Relaxed structures: Li2TaNbO6

In Li2TaNbO6, one O atom in 18 (next to 1 Nb) was replaced by F, P or S. All runs used one cell of 30 atoms, in which the atoms and the lattice relaxed.

Li2TaNbO6 (started in Pmm2), relaxed in HSE12s:
{"group": "Pm", "cell": {"a": 3.89, "b": 7.778, "c": 4.027, "beta": 90.0}, "sites": [["Li", "2c", 0.5001, 0.2515, 0.2741], ["Nb", "1b", 0.0002, 0.5, 0.0153], ["O", "1a", 0.4999, 0, 0.0971], ["O", "1a", 0.9998, 0, 0.5741], ["O", "1b", 0.4999, 0.5, 0.0986], ["O", "1b", 0.9999, 0.5, 0.578], ["O", "2c", 0.9999, 0.2506, 0.0983], ["Ta", "1a", 0.0001, 0, 0.0225]]}

F substituting for O (next to 1 Nb) in Li2TaNbO6 (Pmm2), 1 in 18, spin-polarized, relaxed in PBEsol:
30
Lattice="3.9446 0 4.0133 0 7.8579 0 -7.8829 0 4.0071" pbc="T T T"
Ta 0.005 0 0.095
Nb 0.004 3.929 0.114
O 0 1.967 0.409
O 0 5.891 0.409
Li -1.937 1.923 1.017
Li -1.937 5.935 1.017
O -3.963 0 2.265
O 0.008 0 2.271
O -3.972 3.929 2.336
F 0.043 3.929 2.369
Ta -3.95 0 4.097
Ta 0.005 0 4.099
Nb -3.946 3.929 4.248
O -1.973 0 4.34
O -5.913 0 4.372
O 1.977 0 4.364
O -3.946 1.961 4.405
O 0.006 1.964 4.387
O -5.93 3.929 4.415
O -1.967 3.929 4.355
Nb -0.005 3.929 4.443
O 1.994 3.929 4.44
O -3.946 5.897 4.405
O 0.006 5.894 4.387
Li -1.993 1.902 5.02
Li -1.993 5.956 5.02
Li -5.93 1.938 5.06
Li -5.93 5.92 5.06
O -3.924 0 6.285
O -3.917 3.929 6.322

F substituting for O (next to 1 Nb) in Li2TaNbO6 (Pmm2), 1 in 18, spin-polarized, relaxed in r2SCAN:
30
Lattice="3.9447 0 4.0318 0 7.8592 0 -7.8815 0 4.024" pbc="T T T"
Ta 0.006 0 0.084
Nb 0.005 3.93 0.094
O 0.001 1.965 0.41
O 0.001 5.895 0.41
Li -1.931 1.921 1.038
Li -1.931 5.938 1.038
O -3.967 0 2.279
O 0.009 0 2.286
O -3.984 3.93 2.336
F 0.05 3.93 2.378
Ta -3.952 0 4.101
Ta 0.006 0 4.105
Nb -3.948 3.93 4.241
O -5.912 0 4.398
O -1.973 0 4.358
O 1.979 0 4.388
O -3.946 1.959 4.423
O 0.007 1.962 4.408
O -5.929 3.93 4.446
O -1.967 3.93 4.356
O -3.946 5.9 4.423
O 0.007 5.898 4.408
Nb -0.007 3.93 4.451
O 1.998 3.93 4.462
Li -5.931 1.937 5.105
Li -1.997 1.895 5.052
Li -5.931 5.922 5.105
Li -1.997 5.965 5.052
O -3.919 0 6.318
O -3.903 3.93 6.343

P substituting for O (next to 1 Nb) in Li2TaNbO6 (Pmm2), 1 in 18, spin-polarized, relaxed in PBEsol:
30
Lattice="3.7593 0 4.2326 0 7.7677 0 -7.744 0 4.4418" pbc="T T T"
O -0.014 1.941 0.101
O -0.014 5.827 0.101
Li -1.679 1.852 1.403
Li -1.679 5.916 1.403
P 0.15 3.884 2.441
O -3.902 0 2.61
O -0.114 0 2.68
O -3.475 3.884 2.669
O -5.852 3.884 4.193
Ta -3.951 0 4.406
Nb -3.888 3.884 4.422
Ta -0.075 0 4.484
O -5.912 0 4.744
O 1.895 0 4.748
O -2.041 0 4.832
O -3.955 1.952 4.778
Nb -0.06 3.884 4.792
O 1.919 3.884 4.78
O -3.955 5.816 4.778
O -0.094 1.909 4.979
O -0.094 5.858 4.979
O -2.01 3.884 5.117
Li -2.021 1.864 5.608
Li -5.916 1.966 5.6
Li -5.916 5.801 5.6
Li -2.021 5.903 5.608
O -4.489 3.884 6.623
O -4.088 0 6.68
Nb -4.025 3.884 8.379
Ta -4.029 0 8.47

S substituting for O (next to 1 Nb) in Li2TaNbO6 (Pmm2), 1 in 18, relaxed in PBEsol:
30
Lattice="3.8556 0 4.2862 0 7.7469 0 -7.7036 0 4.279" pbc="T T T"
O 0.013 1.943 0.183
O 0.013 5.804 0.183
Li -1.727 1.943 1.353
Li -1.727 5.804 1.353
O -3.867 0 2.507
O -3.507 3.873 2.541
S 0.115 3.873 2.453
O 0.04 0 2.622
O -5.797 3.873 4.219
Ta -3.877 0 4.307
Nb -3.847 3.873 4.317
Ta 0.032 0 4.426
O -5.822 0 4.66
O -1.941 0 4.707
O -3.867 1.942 4.684
Nb 0.001 3.873 4.708
O 1.982 3.873 4.734
O -3.867 5.804 4.684
O 1.99 0 4.774
O -0.009 1.919 4.899
O -0.009 5.828 4.899
O -1.948 3.873 5.011
Li -1.98 1.862 5.516
Li -5.879 2.014 5.477
Li -5.879 5.733 5.477
Li -1.98 5.885 5.516
O -3.883 0 6.64
O -4.269 3.873 6.551
Nb -3.928 3.873 8.314
Ta -3.854 0 8.434

S substituting for O (next to 1 Nb) in Li2TaNbO6 (Pmm2), 1 in 18, relaxed in r2SCAN:
30
Lattice="3.8435 0 4.3708 0 7.7321 0 -7.6884 0 4.3716" pbc="T T T"
O 0.007 1.932 0.176
O 0.007 5.8 0.176
Li -1.7 1.921 1.393
Li -1.7 5.811 1.393
S 0.087 3.866 2.526
O -3.799 0 2.594
O -3.519 3.866 2.61
O 0.022 0 2.76
O -5.792 3.866 4.343
Ta -3.863 0 4.382
Nb -3.826 3.866 4.374
Ta 0.027 0 4.547
O -5.826 0 4.691
O -3.871 1.938 4.78
Nb 0.016 3.866 4.772
O 1.979 3.866 4.843
O -3.871 5.794 4.78
O -1.945 0 4.867
O 1.994 0 4.88
O -0.011 1.919 5.03
O -0.011 5.813 5.03
O -1.948 3.866 5.099
Li -5.864 1.985 5.539
Li -5.864 5.747 5.539
Li -1.985 1.88 5.627
Li -1.985 5.853 5.627
O -4.228 3.866 6.71
O -3.95 0 6.756
Ta -3.872 0 8.54
Nb -3.919 3.866 8.462

S substituting for O (next to 1 Nb) in Li2TaNbO6 (Pmm2), 1 in 18, relaxed in HSE12s:
30
Lattice="3.8189 0 4.3583 0 7.6912 0 -7.6502 0 4.3688" pbc="T T T"
O 0.004 1.921 0.173
O 0.004 5.77 0.173
Li -1.667 1.909 1.379
Li -1.667 5.782 1.379
S 0.078 3.846 2.533
O -3.759 0 2.611
O -3.552 3.846 2.619
O 0.011 0 2.813
Ta -3.845 0 4.386
O -5.769 3.846 4.395
Nb -3.811 3.846 4.366
Ta 0.023 0 4.58
O -5.807 0 4.657
O -3.86 1.933 4.77
Nb 0.023 3.846 4.764
O 1.967 3.846 4.837
O -3.86 5.758 4.77
O -1.944 0 4.892
O 1.989 0 4.885
O -0.017 1.921 5.038
O -1.943 3.846 5.047
O -0.017 5.771 5.038
Li -5.838 1.975 5.478
Li -5.838 5.716 5.478
Li -1.979 1.891 5.572
Li -1.979 5.8 5.572
O -3.973 0 6.734
O -4.149 3.846 6.723
Ta -3.869 0 8.503
Nb -3.898 3.846 8.458
